Relaxed structures: Sc2Rh4Pt2B

One point defect at a time was put into Sc2Rh4Pt2B: Pt-on-Rh antisite; Pt vacancy; Rh-on-Pt antisite. The perfect cell has 36 atoms. Its lattice was held, and the atoms relaxed.

Sc2Rh4Pt2B (I4/mmm), relaxed in PBEsol:
{"group": "I4/mmm", "cell": {"a": 5.657, "c": 7.929}, "sites": [["B", "2a", 0, 0, 0], ["Pt", "4e", 0, 0, 0.2607], ["Rh", "8h", 0.2431, 0.2431, 0.5], ["Sc", "4d", 0, 0.5, 0.25]]}

A neutral Pt-on-Rh antisite in Sc2Rh4Pt2B (I4/mmm), 36-atom cell, relaxed in r2SCAN:
{"group": "Imm2", "cell": {"a": 8.047, "b": 15.95, "c": 8.047}, "sites": [["B", "2a", 0, 0, 0.9964], ["B", "2b", 0, 0.5, 0.0002], ["B", "4d", 0, 0.2503, 0.4996], ["Pt", "2a", 0, 0, 0.2575], ["Pt", "4d", 0, 0.1205, 0.5015], ["Pt", "4d", 0, 0.1304, 0.999], ["Pt", "4d", 0, 0.3698, 0.9999], ["Pt", "4d", 0, 0.3802, 0.5004], ["Rh", "2a", 0, 0, 0.7427], ["Rh", "2b", 0, 0.5, 0.2568], ["Rh", "2b", 0, 0.5, 0.7437], ["Rh", "4c", 0.2433, 0.5, 0.5], ["Rh", "4c", 0.244, 0, 0.5008], ["Rh", "4d", 0, 0.2499, 0.7563], ["Rh", "4d", 0, 0.25, 0.2433], ["Rh", "8e", 0.2435, 0.25, 0], ["Sc", "8e", 0.2481, 0.3738, 0.7503], ["Sc", "8e", 0.2495, 0.3749, 0.2501]]}

A neutral Pt-on-Rh antisite in Sc2Rh4Pt2B (I4/mmm), 36-atom cell, relaxed in PBEsol:
{"group": "Imm2", "cell": {"a": 8.0, "b": 15.857, "c": 8.0}, "sites": [["B", "2a", 0, 0, 0.9962], ["B", "2b", 0, 0.5, 0.0002], ["B", "4d", 0, 0.2504, 0.4997], ["Pt", "2a", 0, 0, 0.2577], ["Pt", "4d", 0, 0.1203, 0.5013], ["Pt", "4d", 0, 0.1306, 0.9991], ["Pt", "4d", 0, 0.3696, 0.9999], ["Pt", "4d", 0, 0.3804, 0.5004], ["Rh", "2a", 0, 0, 0.7422], ["Rh", "2b", 0, 0.5, 0.2572], ["Rh", "2b", 0, 0.5, 0.7433], ["Rh", "4c", 0.243, 0.5, 0.5], ["Rh", "4c", 0.2437, 0, 0.5007], ["Rh", "4d", 0, 0.2499, 0.7567], ["Rh", "4d", 0, 0.25, 0.243], ["Rh", "8e", 0.2431, 0.25, 0], ["Sc", "8e", 0.2481, 0.3738, 0.7503], ["Sc", "8e", 0.2495, 0.3749, 0.2501]]}

A neutral Pt vacancy in Sc2Rh4Pt2B (I4/mmm), 36-atom cell, relaxed in r2SCAN:
{"group": "I4mm", "cell": {"a": 8.047, "c": 15.95}, "sites": [["B", "2a", 0, 0, 0.5009], ["B", "2a", 0, 0, 0.9794], ["B", "4b", 0, 0.5, 0.2513], ["Pt", "2a", 0, 0, 0.1261], ["Pt", "2a", 0, 0, 0.3709], ["Pt", "2a", 0, 0, 0.6315], ["Pt", "4b", 0, 0.5, 0.1211], ["Pt", "4b", 0, 0.5, 0.381], ["Rh", "8d", 0, 0.2411, 0.7508], ["Rh", "8d", 0, 0.2423, 0.2508], ["Rh", "8d", 0, 0.252, 0.001], ["Rh", "8d", 0, 0.258, 0.4999], ["Sc", "8c", 0.2413, 0.2413, 0.8758], ["Sc", "8c", 0.2491, 0.2491, 0.1255]]}

A neutral Pt vacancy in Sc2Rh4Pt2B (I4/mmm), 36-atom cell, relaxed in PBEsol:
{"group": "I4mm", "cell": {"a": 8.0, "c": 15.857}, "sites": [["B", "2a", 0, 0, 0.5008], ["B", "2a", 0, 0, 0.9782], ["B", "4b", 0, 0.5, 0.2514], ["Pt", "2a", 0, 0, 0.126], ["Pt", "2a", 0, 0, 0.3706], ["Pt", "2a", 0, 0, 0.6316], ["Pt", "4b", 0, 0.5, 0.1209], ["Pt", "4b", 0, 0.5, 0.3814], ["Rh", "8d", 0, 0.2408, 0.7506], ["Rh", "8d", 0, 0.2418, 0.2508], ["Rh", "8d", 0, 0.2527, 0.0012], ["Rh", "8d", 0, 0.2582, 0.4999], ["Sc", "8c", 0.2412, 0.2412, 0.8758], ["Sc", "8c", 0.2492, 0.2492, 0.1255]]}

A neutral Rh-on-Pt antisite in Sc2Rh4Pt2B (I4/mmm), 36-atom cell, relaxed in r2SCAN:
{"group": "I4mm", "cell": {"a": 8.047, "c": 15.95}, "sites": [["B", "2a", 0, 0, 0.5], ["B", "2a", 0, 0, 0.9978], ["B", "4b", 0, 0.5, 0.25], ["Pt", "2a", 0, 0, 0.1294], ["Pt", "2a", 0, 0, 0.3698], ["Pt", "2a", 0, 0, 0.6305], ["Pt", "4b", 0, 0.5, 0.1199], ["Pt", "4b", 0, 0.5, 0.3802], ["Rh", "2a", 0, 0, 0.8699], ["Rh", "8d", 0, 0.2426, 0.7507], ["Rh", "8d", 0, 0.2433, 0.25], ["Rh", "8d", 0, 0.2564, 0.9998], ["Rh", "8d", 0, 0.2567, 0.4999], ["Sc", "8c", 0.248, 0.248, 0.8752], ["Sc", "8c", 0.2499, 0.2499, 0.125]]}

A neutral Rh-on-Pt antisite in Sc2Rh4Pt2B (I4/mmm), 36-atom cell, relaxed in PBEsol:
{"group": "I4mm", "cell": {"a": 8.0, "c": 15.857}, "sites": [["B", "2a", 0, 0, 0.5], ["B", "2a", 0, 0, 0.9977], ["B", "4b", 0, 0.5, 0.25], ["Pt", "2a", 0, 0, 0.1296], ["Pt", "2a", 0, 0, 0.3696], ["Pt", "2a", 0, 0, 0.6307], ["Pt", "4b", 0, 0.5, 0.1197], ["Pt", "4b", 0, 0.5, 0.3804], ["Rh", "2a", 0, 0, 0.8697], ["Rh", "8d", 0, 0.2423, 0.7507], ["Rh", "8d", 0, 0.243, 0.25], ["Rh", "8d", 0, 0.2568, 0.9999], ["Rh", "8d", 0, 0.257, 0.4999], ["Sc", "8c", 0.2481, 0.2481, 0.8752], ["Sc", "8c", 0.2499, 0.2499, 0.125]]}
